Relaxed structures: VMnGa

In VMnGa, every V atom was replaced by Ti, Nb or Hf. Each began in the structure of VMnGa, and the atoms and the lattice relaxed within its symmetry.

TiMnGa (I4mm), relaxed in r2SCAN (VASP):
{"group": "I4mm", "cell": {"a": 3.098, "c": 8.46}, "sites": [["Ga", "2a", 0, 0, 0.3083], ["Mn", "2a", 0, 0, 0.6446], ["Ti", "2a", 0, 0, 0.9975]]}

TiMnGa (I4mm), relaxed in HSE06 (our DFT code):
{"group": "I4mm", "cell": {"a": 3.066, "c": 8.599}, "sites": [["Ga", "2a", 0, 0, 0.3064], ["Mn", "2a", 0, 0, 0.6429], ["Ti", "2a", 0, 0, 0.0011]]}

HfMnGa (I4mm), relaxed in LDA (VASP):
{"group": "I4mm", "cell": {"a": 3.168, "c": 8.734}, "sites": [["Ga", "2a", 0, 0, 0.3007], ["Hf", "2a", 0, 0, 0.9943], ["Mn", "2a", 0, 0, 0.6554]]}

HfMnGa (I4mm), relaxed in HSE06 (our DFT code):
{"group": "I4mm", "cell": {"a": 3.186, "c": 9.143}, "sites": [["Ga", "2a", 0, 0, 0.2969], ["Hf", "2a", 0, 0, 0.9983], ["Mn", "2a", 0, 0, 0.6552]]}

TiMnGa (I4mm), held on the lattice of VMnGa, relaxed in PBEsol (our DFT code):
{"group": "I4mm", "cell": {"a": 2.962, "c": 8.428}, "sites": [["Ga", "2a", 0, 0, 0.3077], ["Mn", "2a", 0, 0, 0.6439], ["Ti", "2a", 0, 0, 0.9988]]}

TiMnGa (I4mm), held on the lattice of VMnGa, relaxed in r2SCAN (VASP):
{"group": "I4mm", "cell": {"a": 2.97, "c": 8.521}, "sites": [["Ga", "2a", 0, 0, 0.3065], ["Mn", "2a", 0, 0, 0.6449], ["Ti", "2a", 0, 0, 0.999]]}

TiMnGa (I4mm), held on the lattice of VMnGa, relaxed in HSE06 (our DFT code):
{"group": "I4mm", "cell": {"a": 2.934, "c": 8.669}, "sites": [["Ga", "2a", 0, 0, 0.3049], ["Mn", "2a", 0, 0, 0.6433], ["Ti", "2a", 0, 0, 0.0022]]}
